Eu3Sm2Sb3 (P63/mcm)

The starting structure is that of Sm5Sb3 (P63/mcm), with the Sm on one of its sites replaced by Eu.

Method
VASP relaxed the atoms and the lattice in PBE+U, with PBE PAW potentials (Sb, Sm_3, Eu), a 520 eV cutoff, Gaussian smearing of 0.1 eV, U = 6 eV on Eu f and 3×3×4 k-points along the computed cell's own vectors. The spins are collinear and spin–orbit coupling is left out, so no moment has an orbital part. An atom's moment is the part within a sphere round it, so the atoms' moments needn't add up to the cell's. In a test, a search of spin orders like the one below ended with antiparallel spins for three in four known antiferromagnets, and with parallel ones for seven in eight ferromagnets.

Computing times, on virtual CPUs of a shared Intel Xeon server
Method | k-points | Work | Runs | Total CPU time
PBE+U (VASP) | 3×3×4 | 1 cell of 16 atoms, relaxed | 5 | 41 h
A total includes any relaxation, mostly from another method's geometry, and further runs for band edges, spin states, other properties or references, whose cells and meshes can differ.

The 4f electrons of Sm are frozen in the core, as in Sm³⁺, so no computed moment includes theirs. By Hund's rules the free ion has 0.71 μB, from spin and orbit together, and a crystal's field can lower that. The PBE+U formation energy is against the pure elements, each relaxed by the same method, and has no fitted corrections. In a test on known compounds, such values lay typically 0.05 eV per atom from measured enthalpies, and over 0.18 in one case of ten. It doesn't show whether the crystal is stable against other compounds.

Results
Net spin moment of the 16-atom cell, without the 4f electrons of Sm: PBE+U gives 46.64 μB
Formation energy: PBE+U gives −0.945 eV/atom
Volume: PBE+U gives 32.51 Å³ per atom

In PBE+U the state given has parallel spins, and no gap or one of under 0.1 eV. Its spins started with sizes of 7 μB on Eu. The crystal was first relaxed from a start with parallel spins, and two other patterns of signs were then tried at that geometry. The first state is the one given. The nearest other had antiparallel spins that don't cancel, with a net moment of 32.06 μB for this cell, and lay 27 meV per atom of Eu above it. An order that wasn't tried may lie lower. The relaxation kept the symmetry of the atoms and their starting spins. Any distortions of under 0.02 Å were then averaged out.

Structure
The crystal is hexagonal (P63/mcm). Its 16-atom cell in JSON:
{"lattice_angstrom": [[9.3803, 0.0, 0.0], [-4.6902, 8.1236, 0.0], [0.0, 0.0, 6.8267]], "species": ["Sb", "Sb", "Sb", "Sb", "Sb", "Sb", "Sm", "Sm", "Sm", "Sm", "Eu", "Eu", "Eu", "Eu", "Eu", "Eu"], "fractional": [[0.6061, 0.0, 0.25], [0.3939, 0.0, 0.75], [0.0, 0.6061, 0.25], [0.3939, 0.3939, 0.25], [0.6061, 0.6061, 0.75], [0.0, 0.3939, 0.75], [0.3333, 0.6667, 0.0], [0.6667, 0.3333, 0.5], [0.6667, 0.3333, 0.0], [0.3333, 0.6667, 0.5], [0.2507, 0.0, 0.25], [0.7493, 0.0, 0.75], [0.0, 0.2507, 0.25], [0.7493, 0.7493, 0.25], [0.2507, 0.2507, 0.75], [0.0, 0.7493, 0.75]]}

Spin moments in μB, without the 4f electrons of Sm, in the same order of atoms:
PBE+U: −0.05 −0.05 −0.05 −0.05 −0.05 −0.05 0.24 0.24 0.24 0.24 6.82 6.82 6.82 6.82 6.82 6.82